Crystal record: CaMgS2 (Cmcm)

CaMgS2 was modelled from CaMgS2 (R-3m) by relaxing it anew from a structure of space group Cmcm.

We optimised the atoms and lattice with plane-wave r2SCAN in VASP, keeping the symmetry. We then ran the hybrid HSE06 (Quantum ESPRESSO) on the result. For comparison we relaxed it with PBEsol (Quantum ESPRESSO).

Computing times, on virtual CPUs of a shared Intel Xeon server
Method | k-points | One run
r2SCAN (VASP) | 7×5×7 | not given
PBEsol (Quantum ESPRESSO) | 7×5×7 | 3.4 min on 2 CPUs
DSH (VASP) | 4×3×4 | not given
HSE06 (Quantum ESPRESSO) | 4×3×4 | 21 min on 16 CPUs
HSE06+BSE (VASP) | 7×5×7 | not given
One run is the wall time to compute the 8-atom cell from scratch, at fixed geometry with those k-points, plus any analysis of its bands, orbitals and charges, which differs between methods. One run of DSH (VASP) leaves out the run for its permittivity. The time of a method with +BSE in its name includes its semilocal bands and screening, but not the run whose gap it borrows.

The formation energy's elemental references include the S8 molecule.

data_CaMgS2
_symmetry_space_group_name_H-M 'Cmcm'
_symmetry_Int_Tables_number 63
_cell_length_a 4.065
_cell_length_b 15.865
_cell_length_c 5.53
_cell_angle_alpha 90
_cell_angle_beta 90
_cell_angle_gamma 90
loop_
_atom_site_label
_atom_site_fract_x
_atom_site_fract_y
_atom_site_fract_z
Mg1 0 0.58 0.25
S1 0 0.4282 0.25
S2 0 0.1796 0.25
Ca1 0 0.1843 0.75

Ca has 6 S at 2.70 to 2.97 Å; Mg has 5 S at 2.41 to 2.77 Å.

Property | r2SCAN | HSE06 | PBEsol
Band gap (eV) | 3.37 | 4.00 | 2.80
Formation energy (eV/atom) | −1.973 | n/a | −1.764
Volume per atom (Å³) | 22.29 | n/a | 21.75
Mean static permittivity | n/a | n/a | 21.0
Harmonic-mean electron mass (m_e) | 0.573 | n/a | 0.561
Long-wavelength refractive index | n/a | n/a | 2.23

In r2SCAN the gap is indirect; the valence edge is mainly S p; the conduction edge is mainly Ca d. GLLB-SC in the program GPAW has no result, as it didn't converge within the allowed steps. Excitons were added by the Bethe-Salpeter equation (HSE06+BSE, in VASP), on r2SCAN bands moved rigidly to the gap of HSE06. In tests, such excitons' binding energies lay 10 to 90% above those of published calculations. The ions are held still. In a polar crystal their screening weakens the real binding, at times severalfold if it is well under 1 eV. The equation's k-mesh and limited bands can put its refractive index 5% off, or 10% near the absorption edge. HSE06's gap is often 1 to 3 eV too narrow in a wide-gap crystal, and about 1 eV in a thin film, which puts the excitons too low by as much, and an index up to 15% too high. In HSE06+BSE, the lowest direct exciton's binding energy is 0.45 eV and the mean refractive index at 589 nm is 2.32. The binding energy counts from the smallest direct gap, and that exciton is dark or weak.

At 0 K, r2SCAN finds a vibration that is very soft or unstable, though local-orbital LDA in the program SIESTA finds no imaginary vibration at the zone centre. In r2SCAN another structure, of space group R-3m, lies 68 meV/atom lower.